Cubic CaMgLa2 from first principles

The starting structure is a calculated one from the Alexandria database (agm002697202).

Method
Structure relaxed by r2SCAN in our DFT code. Relaxed separately: the hybrid HSE06 (our DFT code) and PBEsol (our DFT code).

Computing times, on virtual CPUs of a shared AMD EPYC server
Method | k-points | One run
r2SCAN (our DFT code) | 8×8×8 | 30 s on 1 CPU
PBEsol (our DFT code) | 8×8×8 | 12 s on 1 CPU
r2SCAN+SOC (our DFT code) | 8×8×8 | 2 min on 1 CPU
MS-PBEl (VASP) | 8×8×8 | not given
HSE06 (our DFT code) | 7×7×7 | 35 s on 4 CPUs
One run is the wall time to compute the 4-atom cell from scratch, at fixed geometry with those k-points, plus any analysis of its bands, orbitals and charges, which differs between methods.

The plasma energy is the unscreened one, from the bands' slopes on the Fermi surface, which was sampled on a fine grid of its own, and not on the k-mesh. It is not the plasmon's energy, which is shifted by transitions between bands. Among metals that have been measured, Drude fits to optical data mostly come within 10% of such values for simple and noble metals. They are up to about 40% lower for transition metals and their compounds, and lower still for strongly correlated ones. The resistivity is only the part that phonons cause in a perfect, ordered crystal, by the Boltzmann equation with harmonic phonons and no thermal expansion. In tests, half of 74 compounds measured 1.1 to 2 times r2SCAN's value, or 1.2 to 2.1 times PBEsol's, in part from their defects. A quarter measured more, carbides often several times as much, and a few about a third less than was computed. HSE06 tends to make a metal's bands too wide and its moments too large, so a GGA is often nearer to measurement.

Structure
The crystal is cubic, Fm-3m (No. 225), with a = 8.246 Å. Its sites are Mg 4b (0, 0, 1/2); Ca 4a (0, 0, 0); La 8c (1/4, 1/4, 1/4).

Properties
Formation energy (eV/atom): r2SCAN gives 0.006, HSE06 gives −0.015, PBEsol gives 0.034
Volume per atom (Å³): r2SCAN gives 35.04, HSE06 gives 35.48, PBEsol gives 33.00
Resistivity from phonons at 300 K (mean over directions), in μΩ cm: r2SCAN gives 61, PBEsol gives 47
Drude plasma energy (mean over directions), in eV: r2SCAN gives 3.23, PBEsol gives 3.26

It has no band gap in r2SCAN, and the states at the Fermi level are mainly La d. It has none in HSE06 either.

Stability
At 0 K, r2SCAN finds no imaginary vibration in a supercell of 32 atoms.